Monoclinic Ir2Rh3Pt2 from first principles

Ir2Rh3Pt2 was built from Ru2Rh3Pt2 (C2/m) by replacing Ru by Ir.

How was it computed?
We optimised the atoms and lattice with plane-wave r2SCAN, keeping the symmetry. For comparison we relaxed it with the hybrid HSE06 and the machine-learned potential PET-OMAD-S.

Computing times, on virtual CPUs of a shared AMD EPYC server
Method | k-points | One run
r2SCAN | 11×11×6 | 2.2 min on 1 CPU
HSE06 | 9×9×5 | 49 s on 8 CPUs
HSE12s | 9×9×5 | 86 s on 6 CPUs
PET-OMAD-S | n/a | under 1 s on 1 CPU
One run is the wall time to compute the 7-atom cell from scratch, at fixed geometry with those k-points, plus any analysis of its bands, orbitals and charges, which differs between methods.

HSE06 tends to make a metal's bands too wide and its moments too large, so a GGA is often nearer to measurement. The density of states is a broadened average over interpolated bands, and can be 20% or more from the value at the Fermi level itself.

Where are the atoms?
The crystal is monoclinic (C2/m). Its primitive cell in JSON:
{"lattice_angstrom": [[4.3097, -1.925, -0.0058], [4.3097, 1.925, -0.0058], [-0.8639, 0.0, 6.0268]], "species": ["Ir", "Ir", "Rh", "Rh", "Rh", "Pt", "Pt"], "fractional": [[0.2846, 0.2846, 0.8577], [0.7154, 0.7154, 0.1423], [0.0, 0.0, 0.0], [0.1464, 0.1464, 0.4316], [0.8536, 0.8536, 0.5684], [0.4301, 0.4301, 0.2821], [0.5699, 0.5699, 0.7179]]}

What is known of its stability?
At 0 K, PBEsol in a DFT program finds no imaginary vibration at the zone centre.

What does the calculation predict?
Formation energy (eV/atom): r2SCAN gives 0.001, HSE06 gives 0.005, PET-OMAD-S gives −0.014
Volume per atom (Å³): r2SCAN gives 14.28, HSE06 gives 14.07, PET-OMAD-S gives 14.04
Bulk modulus (GPa): r2SCAN gives 306, PET-OMAD-S gives 316
Density of states within 0.4 eV of E_F (states/eV per atom): r2SCAN gives 1.29, HSE06 gives 0.93
Shear modulus (GPa): r2SCAN gives 157, PET-OMAD-S gives 172

It has no band gap in r2SCAN, and the states at the Fermi level are mainly Rh d, Ir d and Pt d. It has none in HSE06 or HSE12s either.